Relaxed structures: C14H14N4O4

Hydrostatic pressure was applied to C14H14N4O4. The atoms and the lattice relaxed at each pressure.

C14H14N4O4 (P-1), at 0.5 GPa, relaxed in HSE06+D3 (VASP):
{"group": "P-1", "cell": {"a": 4.635, "b": 8.629, "c": 8.86, "alpha": 108.74, "beta": 94.55, "gamma": 98.84}, "sites": [["C", "2i", 0.0454, 0.2423, 0.5296], ["C", "2i", 0.0475, 0.5213, 0.1997], ["C", "2i", 0.0655, 0.0899, 0.0151], ["C", "2i", 0.1612, 0.7911, 0.3752], ["C", "2i", 0.1674, 0.5235, 0.7149], ["C", "2i", 0.2141, 0.4017, 0.5767], ["C", "2i", 0.287, 0.1126, 0.9057], ["H", "2i", 0.0705, 0.1485, 0.419], ["H", "2i", 0.1011, 0.4317, 0.0938], ["H", "2i", 0.1069, 0.8415, 0.0011], ["H", "2i", 0.1738, 0.1516, 0.1389], ["H", "2i", 0.2898, 0.6497, 0.7514], ["H", "2i", 0.2984, 0.9132, 0.4048], ["H", "2i", 0.4462, 0.7138, 0.139], ["N", "2i", 0.206, 0.6752, 0.2428], ["N", "2i", 0.4186, 0.4299, 0.4738], ["O", "2i", 0.3533, 0.9987, 0.7992], ["O", "2i", 0.4026, 0.2709, 0.9375]]}

C14H14N4O4 (P-1), at 0.5 GPa, relaxed in rVV10 (our DFT code):
{"group": "P-1", "cell": {"a": 4.616, "b": 8.526, "c": 8.803, "alpha": 108.48, "beta": 96.32, "gamma": 97.59}, "sites": [["C", "2i", 0.0444, 0.2393, 0.527], ["C", "2i", 0.0459, 0.52, 0.199], ["C", "2i", 0.0676, 0.0911, 0.0167], ["C", "2i", 0.1628, 0.7941, 0.3784], ["C", "2i", 0.1686, 0.5246, 0.7159], ["C", "2i", 0.215, 0.4007, 0.5762], ["C", "2i", 0.2892, 0.1127, 0.907], ["H", "2i", 0.0685, 0.1442, 0.4151], ["H", "2i", 0.0992, 0.4291, 0.0921], ["H", "2i", 0.1062, 0.8364, 0.9995], ["H", "2i", 0.1805, 0.1509, 0.143], ["H", "2i", 0.2912, 0.6524, 0.7538], ["H", "2i", 0.301, 0.9175, 0.4097], ["H", "2i", 0.4434, 0.713, 0.1389], ["N", "2i", 0.2062, 0.6762, 0.2437], ["N", "2i", 0.4178, 0.4282, 0.4727], ["O", "2i", 0.3558, 0.9963, 0.7995], ["O", "2i", 0.4058, 0.2743, 0.94]]}

C14H14N4O4 (P-1), at 0.5 GPa, relaxed in r2SCAN+D3(BJ) (our DFT code):
{"group": "P-1", "cell": {"a": 4.607, "b": 8.479, "c": 8.75, "alpha": 107.69, "beta": 96.36, "gamma": 98.17}, "sites": [["C", "2i", 0.0426, 0.2411, 0.5306], ["C", "2i", 0.0437, 0.5188, 0.1991], ["C", "2i", 0.065, 0.0911, 0.0151], ["C", "2i", 0.164, 0.7917, 0.3743], ["C", "2i", 0.1707, 0.5257, 0.7154], ["C", "2i", 0.2149, 0.4019, 0.5776], ["C", "2i", 0.289, 0.1147, 0.9076], ["H", "2i", 0.0656, 0.1462, 0.4202], ["H", "2i", 0.095, 0.4282, 0.0934], ["H", "2i", 0.1102, 0.84, 0.0055], ["H", "2i", 0.1731, 0.1532, 0.1412], ["H", "2i", 0.2945, 0.653, 0.7516], ["H", "2i", 0.3036, 0.9144, 0.4034], ["H", "2i", 0.4443, 0.711, 0.138], ["N", "2i", 0.2052, 0.6741, 0.2416], ["N", "2i", 0.4176, 0.4288, 0.4739], ["O", "2i", 0.3575, 0, 0.8031], ["O", "2i", 0.4038, 0.2752, 0.9389]]}

C14H14N4O4 (P-1), at 0.5 GPa, relaxed in r2SCAN+rVV10 (our DFT code):
{"group": "P-1", "cell": {"a": 4.597, "b": 8.436, "c": 8.701, "alpha": 107.56, "beta": 96.69, "gamma": 97.69}, "sites": [["C", "2i", 0.0437, 0.2406, 0.5299], ["C", "2i", 0.0453, 0.5188, 0.1989], ["C", "2i", 0.0643, 0.0914, 0.0149], ["C", "2i", 0.1639, 0.7923, 0.3754], ["C", "2i", 0.1701, 0.5258, 0.7159], ["C", "2i", 0.2154, 0.4017, 0.5776], ["C", "2i", 0.2894, 0.1145, 0.9075], ["H", "2i", 0.0679, 0.1456, 0.4189], ["H", "2i", 0.0981, 0.428, 0.0929], ["H", "2i", 0.1123, 0.8395, 0.0072], ["H", "2i", 0.1716, 0.1539, 0.142], ["H", "2i", 0.2934, 0.6535, 0.7527], ["H", "2i", 0.3033, 0.9154, 0.4052], ["H", "2i", 0.4445, 0.7112, 0.1388], ["N", "2i", 0.2064, 0.6745, 0.2422], ["N", "2i", 0.4185, 0.4285, 0.4738], ["O", "2i", 0.3591, 0.999, 0.803], ["O", "2i", 0.4034, 0.2753, 0.9386]]}

C14H14N4O4 (P-1), at 1 GPa, relaxed in HSE06+D3 (VASP):
{"group": "P-1", "cell": {"a": 4.609, "b": 8.523, "c": 8.757, "alpha": 108.67, "beta": 95.26, "gamma": 98.19}, "sites": [["C", "2i", 0.0461, 0.2401, 0.5279], ["C", "2i", 0.0486, 0.5209, 0.1992], ["C", "2i", 0.0658, 0.0906, 0.0155], ["C", "2i", 0.1622, 0.7932, 0.3773], ["C", "2i", 0.1671, 0.524, 0.7157], ["C", "2i", 0.2148, 0.4008, 0.5765], ["C", "2i", 0.2881, 0.1125, 0.9058], ["H", "2i", 0.0723, 0.1454, 0.4163], ["H", "2i", 0.1037, 0.4305, 0.0926], ["H", "2i", 0.1074, 0.8393, 0.0018], ["H", "2i", 0.1752, 0.1525, 0.1411], ["H", "2i", 0.2895, 0.6513, 0.7531], ["H", "2i", 0.2999, 0.9162, 0.4082], ["H", "2i", 0.4456, 0.7133, 0.1398], ["N", "2i", 0.2072, 0.6761, 0.2436], ["N", "2i", 0.42, 0.4289, 0.4735], ["O", "2i", 0.3555, 0.9968, 0.7989], ["O", "2i", 0.403, 0.2721, 0.9375]]}

C14H14N4O4 (P-1), at 1 GPa, relaxed in rVV10 (our DFT code):
{"group": "P-1", "cell": {"a": 4.609, "b": 8.439, "c": 8.682, "alpha": 108.54, "beta": 96.77, "gamma": 96.95}, "sites": [["C", "2i", 0.0465, 0.2371, 0.5244], ["C", "2i", 0.0485, 0.5203, 0.1985], ["C", "2i", 0.067, 0.0916, 0.0165], ["C", "2i", 0.1621, 0.7966, 0.3816], ["C", "2i", 0.1674, 0.5246, 0.717], ["C", "2i", 0.2159, 0.3997, 0.5757], ["C", "2i", 0.29, 0.1117, 0.9065], ["H", "2i", 0.0725, 0.1417, 0.4109], ["H", "2i", 0.1045, 0.4289, 0.0908], ["H", "2i", 0.1075, 0.8351, 0.0019], ["H", "2i", 0.179, 0.1528, 0.145], ["H", "2i", 0.2887, 0.6535, 0.7562], ["H", "2i", 0.3001, 0.9207, 0.4148], ["H", "2i", 0.4438, 0.7138, 0.1408], ["N", "2i", 0.2076, 0.6778, 0.2452], ["N", "2i", 0.4186, 0.4276, 0.4717], ["O", "2i", 0.3594, 0.9933, 0.7991], ["O", "2i", 0.4044, 0.2743, 0.9386]]}

C14H14N4O4 (P-1), at 1 GPa, relaxed in r2SCAN+D3(BJ) (our DFT code):
{"group": "P-1", "cell": {"a": 4.58, "b": 8.383, "c": 8.669, "alpha": 107.77, "beta": 96.85, "gamma": 97.5}, "sites": [["C", "2i", 0.043, 0.2389, 0.5284], ["C", "2i", 0.0453, 0.5188, 0.1984], ["C", "2i", 0.0652, 0.0918, 0.0154], ["C", "2i", 0.1647, 0.7941, 0.3767], ["C", "2i", 0.1701, 0.5259, 0.7164], ["C", "2i", 0.2151, 0.4009, 0.5771], ["C", "2i", 0.2899, 0.1142, 0.9074], ["H", "2i", 0.0662, 0.1435, 0.4164], ["H", "2i", 0.0981, 0.4275, 0.0918], ["H", "2i", 0.111, 0.8377, 0.0058], ["H", "2i", 0.1743, 0.1542, 0.143], ["H", "2i", 0.2934, 0.6543, 0.7535], ["H", "2i", 0.3047, 0.9176, 0.4072], ["H", "2i", 0.4435, 0.7111, 0.1391], ["N", "2i", 0.2065, 0.6754, 0.2425], ["N", "2i", 0.418, 0.4281, 0.4731], ["O", "2i", 0.359, 0.9976, 0.8022], ["O", "2i", 0.4044, 0.2759, 0.9388]]}

C14H14N4O4 (P-1), at 1 GPa, relaxed in r2SCAN+rVV10 (our DFT code):
{"group": "P-1", "cell": {"a": 4.573, "b": 8.355, "c": 8.617, "alpha": 107.68, "beta": 97.15, "gamma": 97.23}, "sites": [["C", "2i", 0.0439, 0.2384, 0.5281], ["C", "2i", 0.0465, 0.5184, 0.198], ["C", "2i", 0.0644, 0.092, 0.0151], ["C", "2i", 0.1645, 0.7945, 0.3771], ["C", "2i", 0.1696, 0.5263, 0.7169], ["C", "2i", 0.2155, 0.4008, 0.5773], ["C", "2i", 0.2902, 0.1142, 0.9073], ["H", "2i", 0.0679, 0.1428, 0.4156], ["H", "2i", 0.1007, 0.4268, 0.0913], ["H", "2i", 0.1133, 0.8379, 0.008], ["H", "2i", 0.1727, 0.1554, 0.1438], ["H", "2i", 0.2922, 0.6553, 0.7542], ["H", "2i", 0.3045, 0.9184, 0.4079], ["H", "2i", 0.443, 0.7109, 0.14], ["N", "2i", 0.2071, 0.6754, 0.2425], ["N", "2i", 0.4181, 0.428, 0.4729], ["O", "2i", 0.3609, 0.9969, 0.8023], ["O", "2i", 0.4036, 0.2761, 0.9382]]}

C14H14N4O4 (P-1), at 2 GPa, relaxed in HSE06+D3 (VASP):
{"group": "P-1", "cell": {"a": 4.565, "b": 8.37, "c": 8.597, "alpha": 108.71, "beta": 96.22, "gamma": 97.17}, "sites": [["C", "2i", 0.0473, 0.2366, 0.5251], ["C", "2i", 0.0507, 0.52, 0.1979], ["C", "2i", 0.0658, 0.0916, 0.0159], ["C", "2i", 0.1627, 0.7966, 0.3803], ["C", "2i", 0.1662, 0.525, 0.7172], ["C", "2i", 0.2155, 0.3994, 0.576], ["C", "2i", 0.2899, 0.112, 0.9058], ["H", "2i", 0.0749, 0.1408, 0.4115], ["H", "2i", 0.1085, 0.4283, 0.09], ["H", "2i", 0.1093, 0.8363, 0.0035], ["H", "2i", 0.1764, 0.1545, 0.1444], ["H", "2i", 0.2877, 0.6541, 0.7557], ["H", "2i", 0.301, 0.9209, 0.4129], ["H", "2i", 0.4439, 0.7128, 0.1413], ["N", "2i", 0.2087, 0.6773, 0.2444], ["N", "2i", 0.4207, 0.4277, 0.4724], ["O", "2i", 0.3599, 0.9933, 0.7984], ["O", "2i", 0.4034, 0.2734, 0.9374]]}

C14H14N4O4 (P-1), at 2 GPa, relaxed in rVV10 (our DFT code):
{"group": "P-1", "cell": {"a": 4.573, "b": 8.316, "c": 8.537, "alpha": 108.73, "beta": 97.47, "gamma": 96.24}, "sites": [["C", "2i", 0.0471, 0.2339, 0.5217], ["C", "2i", 0.0514, 0.5194, 0.1972], ["C", "2i", 0.0658, 0.0926, 0.0161], ["C", "2i", 0.1636, 0.7997, 0.3845], ["C", "2i", 0.1661, 0.5257, 0.7186], ["C", "2i", 0.2161, 0.3984, 0.5753], ["C", "2i", 0.2916, 0.1114, 0.9061], ["H", "2i", 0.0746, 0.1373, 0.4062], ["H", "2i", 0.1103, 0.4267, 0.0883], ["H", "2i", 0.1118, 0.8345, 0.006], ["H", "2i", 0.1767, 0.1567, 0.1476], ["H", "2i", 0.2865, 0.6563, 0.7587], ["H", "2i", 0.3024, 0.9252, 0.4193], ["H", "2i", 0.4418, 0.713, 0.1434], ["N", "2i", 0.21, 0.6788, 0.246], ["N", "2i", 0.4189, 0.4266, 0.4704], ["O", "2i", 0.3646, 0.9902, 0.7988], ["O", "2i", 0.4038, 0.2757, 0.9376]]}

C14H14N4O4 (P-1), at 2 GPa, relaxed in r2SCAN+rVV10 (our DFT code):
{"group": "P-1", "cell": {"a": 4.536, "b": 8.227, "c": 8.488, "alpha": 107.77, "beta": 97.93, "gamma": 96.57}, "sites": [["C", "2i", 0.0436, 0.2354, 0.5261], ["C", "2i", 0.0481, 0.517, 0.1966], ["C", "2i", 0.064, 0.093, 0.0153], ["C", "2i", 0.1665, 0.7972, 0.3791], ["C", "2i", 0.1693, 0.5277, 0.7182], ["C", "2i", 0.2157, 0.3997, 0.5771], ["C", "2i", 0.2915, 0.1144, 0.9073], ["H", "2i", 0.0678, 0.1385, 0.4118], ["H", "2i", 0.1041, 0.4241, 0.0889], ["H", "2i", 0.1161, 0.8361, 0.01], ["H", "2i", 0.1728, 0.1581, 0.1466], ["H", "2i", 0.2913, 0.6584, 0.756], ["H", "2i", 0.3079, 0.9223, 0.4111], ["H", "2i", 0.441, 0.7093, 0.1413], ["N", "2i", 0.2089, 0.6759, 0.2427], ["N", "2i", 0.4183, 0.427, 0.4719], ["O", "2i", 0.364, 0.9947, 0.8018], ["O", "2i", 0.404, 0.2782, 0.9382]]}
